Crystal record: Zn2Fe3Ge (R-3m)

Zn2Fe3Ge was built from Mg2Fe3Ge (R-3m) by replacing Mg by Zn.

Method
VASP relaxed the cell in PBEsol, with PBE PAW potentials (Fe, Zn, Ge_d), a 500 eV cutoff, Gaussian smearing of 0.1 eV. A copy was also relaxed with the machine-learned potential PET-OMat-S.

Computing times, on virtual CPUs of a shared Intel Xeon server
Method | k-points | One run
PBEsol (VASP) | 9×9×9 | not given
r2SCAN (GPAW) | 9×9×9 | 11 min on 8 CPUs
PET-OMat-S | n/a | under 1 s on 1 CPU
PBEsol+DMFT (w2dynamics) | 12×12×12 | not given
One run is the wall time to compute the 6-atom cell from scratch, at fixed geometry with those k-points, plus any analysis of its bands, orbitals and charges, which differs between methods. DMFT's k-points and times are for primitive cells, which can have fewer atoms, and one run covers its bands and all the iterations of its loop.

The anisotropy is the energy with the spins across an axis, as a mean over such directions, less that with them along it. Here that axis is the crystal's main axis of symmetry. It is the spin-orbit part alone, with no dipolar or shape energy, for a perfectly ordered crystal at 0 K, from the magnetic force theorem on a finer k-mesh than the one listed (in the first method, 16×16×16). In tests on 17 metals, PBEsol gave the measured sign for 16, but came within a factor of two for only 10. Bulk Zn2Fe3Ge was computed with parallel spins. At its relaxed geometry under PBEsol, the lower of two antiparallel starts ends within 15 meV per magnetic atom, so the true order is left open.

Structure
The crystal is trigonal (R-3m). Its primitive cell in extended XYZ format, in Å:
6
Lattice="2.4252 1.4002 3.7707 -2.4252 1.4002 3.7707 0 -2.8004 3.7707" pbc="T T T"
Zn 0 0 4.296
Zn 0 0 7.016
Fe 0 -1.4 1.885
Fe 1.213 0.7 1.885
Fe -1.213 0.7 1.885
Ge 0 0 0

Properties
Formation energy (eV/atom): PBEsol gives 0.047, PET-OMat-S gives 0.078
Spin moment per atom (μB): PBEsol gives 0.95
Volume per atom (Å³): PBEsol gives 12.80, PET-OMat-S gives 13.53
Magnetocrystalline anisotropy (positive for an easy axis), in meV/atom: PBEsol gives −0.032

It has no band gap in PBEsol, and the states at the Fermi level are mainly Fe d. Dynamical mean-field theory (PBEsol+DMFT in w2dynamics; U = 6.6 eV and J = 0.82 eV on Fe d) describes the paramagnet at 600 K. Such results depend on U and J. The paramagnet is a metal whose quasiparticles are damped, so its mass enhancement is rough. It has a mass enhancement of 3.9 and unscreened d moments of up to 1.5 μB.

Stability
At 0 K, PET-OMat-S finds no imaginary vibration in a supercell of 48 atoms. In PBEsol it is unstable against its elements.